BaYAuTe3 (P21/m)

BaYAuTe3 was modelled from BaScAuTe3 (P21/m) by replacing Sc by Y.

How was it computed?
Our DFT code relaxed the cell in PBEsol, with our DFT code's soft PAW datasets, plane waves to 420 eV, Gaussian smearing of 0.02 eV. That geometry also served for the hybrid HSE06 (VASP). A copy was also relaxed with the machine-learned potential PET-OMAD-S.

Computing times, on virtual CPUs of a shared AMD EPYC server
Method | k-points | One run
PBEsol (our DFT code) | 3×6×3 | 43 s on 1 CPU
TASK (GPAW) | 3×6×3 | not given
r2SCAN (VASP) | 3×6×3 | not given
B1WC (VASP) | 2×3×2 | not given
HSE06 (VASP) | 2×3×2 | not given
PET-OMAD-S | n/a | under 1 s on 1 CPU
One run is the wall time to compute the 12-atom cell from scratch, at fixed geometry with those k-points, plus any analysis of its bands, orbitals and charges, which differs between methods.

Spin-orbit coupling is left out of the properties listed below, though the crystal holds Te.

Where are the atoms?
The crystal is monoclinic (P21/m). Its primitive cell in extended XYZ format, in Å:
12
Lattice="8.9625 0 0.1482 0 4.4103 0 -2.7829 0 9.5749" pbc="T T T"
Y 5.663 3.308 1.643
Y 0.517 1.103 8.08
Te -1.578 3.308 8.371
Te 7.758 1.103 1.353
Te 2.639 3.308 8.142
Te 3.54 1.103 1.581
Te 5.395 3.308 4.623
Te 0.785 1.103 5.1
Ba 1.077 3.308 2.494
Ba 5.102 1.103 7.229
Au -0.894 3.308 5.675
Au 7.073 1.103 4.048

Y has 6 Te at 2.99 to 3.09 Å.

What does the calculation predict?
Property | Method and value
Band gap (eV) | PBEsol gives 0.21, HSE06 gives 0.87
Formation energy (eV/atom) | PBEsol gives −1.239, PET-OMAD-S gives −1.218
Volume per atom (Å³) | PBEsol gives 31.69, PET-OMAD-S gives 31.87
Bulk modulus (GPa) | PBEsol gives 37, PET-OMAD-S gives 37
Shear modulus (GPa) | PBEsol gives 17, PET-OMAD-S gives 20
Debye temperature from elasticity (K) | PBEsol gives 165, PET-OMAD-S gives 175

What is known of its stability?
At 0 K, PBEsol finds no imaginary vibration at the zone centre.